Orthorhombic Au3Sb from first principles

Au3Sb was modelled from Ag3Sb (Pmm2) by replacing Ag by Au.

How was it computed?
Structure relaxed by PBEsol in our DFT code. Relaxed separately: r2SCAN (VASP).

Computing times, on virtual CPUs of a shared Intel Xeon (Granite Rapids) server
Method | k-points | One run
PBEsol (our DFT code) | 10×7×6 | 74 s on 1 CPU
r2SCAN (VASP) | 10×7×6 | not given
One run is the wall time to compute the 4-atom cell from scratch, at fixed geometry with those k-points, plus any analysis of its bands, orbitals and charges, which differs between methods.

A machine-learned potential finds that this structure, once disturbed, distorts and gains at least 15 meV per atom. PBEsol: This metal's shear constants change too much with the k-mesh or smearing to give. The Fermi velocity is from interpolated bands, which at times puts it 10 to 20% too low. The density of states is a broadened average over interpolated bands, and can be 20% or more from the value at the Fermi level itself.

Where are the atoms?
data_Au3Sb
_symmetry_space_group_name_H-M 'Pmm2'
_symmetry_Int_Tables_number 25
_cell_length_a 3.448
_cell_length_b 4.491
_cell_length_c 4.943
_cell_angle_alpha 90
_cell_angle_beta 90
_cell_angle_gamma 90
loop_
_atom_site_label
_atom_site_fract_x
_atom_site_fract_y
_atom_site_fract_z
Au1 0.5 0.5 0.8453
Au2 0 0.5 0.3587
Au3 0.5 0 0.4837
Sb1 0 0 0.9924

What does the calculation predict?
Property | PBEsol | r2SCAN
Formation energy (eV/atom) | 0.073 | n/a
Volume per atom (Å³) | 19.14 | 20.09
Bulk modulus (GPa) | 117 | n/a
Density of states at E_F (states/eV per atom) | 0.30 | 0.33
Highest phonon at Γ (cm⁻¹) | 136 | 138
Mean Fermi velocity (10⁵ m/s) | 8.5 | 8.3

It has no band gap in PBEsol. Local-orbital PBEsol in the program SIESTA has no result, as it relaxes the crystal to another structure. The machine-learned potential PET-MAD-S 1.6 has no result, as it relaxes the crystal to another structure.

What is known of its stability?
At 0 K, PBEsol finds no imaginary vibration at the zone centre, though r2SCAN finds a vibration that is very soft or unstable. In PBEsol it is unstable against its elements.